Computed properties of RbAlTe2 (I4/mcm)

This crystal was built from KAlTe2 (I4/mcm) by replacing K by Rb.

How was it computed?
We optimised the atoms and lattice with plane-wave r2SCAN in VASP, keeping the symmetry. We then ran G0W0@r2SCAN (VASP) on the result.

Computing times, on virtual CPUs of a shared Intel Xeon server
Method | k-points | One run
r2SCAN (VASP) | 5×5×5 | 2.4 min on 2 CPUs
TPSS (VASP) | 5×5×5 | 2.5 min on 2 CPUs
B3PW91 (VASP) | 3×3×3 | 8.7 min on 1 CPU
HSE06 (VASP) | 3×3×3 | 9.2 min on 1 CPU
G0W0@r2SCAN (VASP) | 2×2×2 | 6.5 min on 4 CPUs
evGW@r2SCAN (VASP) | 2×2×2 | 7.9 min on 4 CPUs
G0W0+BSE (VASP) | 5×5×5 | 32 min on 16 CPUs
One run is the wall time to compute the 8-atom cell from scratch, at fixed geometry with those k-points, plus any analysis of its bands, orbitals and charges, which differs between methods. The time of a method with +BSE in its name includes its semilocal bands and screening, but not the run whose gap it borrows.

The G0W0@r2SCAN gap is rough, as its basis and k-mesh aren't fully converged. Spin-orbit coupling is left out of the properties listed below, though the crystal holds Te. For the thermal conductivity, force constants were fitted to randomly displaced supercells, with k-meshes of their own, for the phonons' Boltzmann equation with three-phonon, four-phonon and isotope scattering. The crystal is perfect, ordered and at its 0 K volume, and conduction and scattering by electrons are left out. With r2SCAN or PBEsol, half of about 90 measured crystals came within a fifth and nine in ten within a factor of 2, not counting the softest and most anharmonic, for which no value is given. Heat that tunnels between modes is added, by Wigner's formula. Where no program gave Born charges under r2SCAN, PBEsol's were used, which in eleven tests changed a value by up to 4%. A learned potential lacks long-range dipole forces, and is typically 10 to 25% from DFT.

What does the calculation predict?
Property | r2SCAN | G0W0@r2SCAN
Band gap (eV) | 2.28 | 3.20
Formation energy (eV/atom) | −0.969 | n/a
Volume per atom (Å³) | 34.91 | n/a
Mean lattice thermal conductivity at 300 K (W/(m K)) | 1.70 | n/a

In r2SCAN the gap is indirect; the valence edge is mainly Te p; the conduction edge is mainly Al s and Te p. evGW@r2SCAN tends to overestimate gaps. The self-consistent evGW@r2SCAN in the program VASP gives a band gap of 3.44 eV. LDA in the program VASP disagrees on the volume per atom, giving 31.65 Å³. SG4 in the program VASP disagrees on the formation energy, giving −0.697 eV/atom. Excitons were added by the Bethe-Salpeter equation (G0W0+BSE, in VASP), on r2SCAN bands moved rigidly to the gap of G0W0@r2SCAN. The equation's k-mesh and limited bands can put its refractive index 5% off, or 10% near the absorption edge. Too narrow a borrowed gap puts the excitons too low by as much, and an index too high. In G0W0+BSE, the mean refractive index at 589 nm is 2.52.

What is known of its stability?
At 0 K, r2SCAN finds no imaginary vibration at the zone centre.

Where are the atoms?
The crystal is tetragonal (I4/mcm). Its primitive cell in extended XYZ format, in Å:
8
Lattice="-4.4577 4.4577 3.5136 4.4577 -4.4577 3.5136 4.4577 4.4577 -3.5136" pbc="T T T"
Al 4.458 0 1.757
Al 0 4.458 1.757
Rb 0 0 5.27
Rb 0 0 1.757
Te 5.865 1.407 0
Te -1.407 3.05 3.514
Te 3.05 1.407 3.514
Te 1.407 3.05 0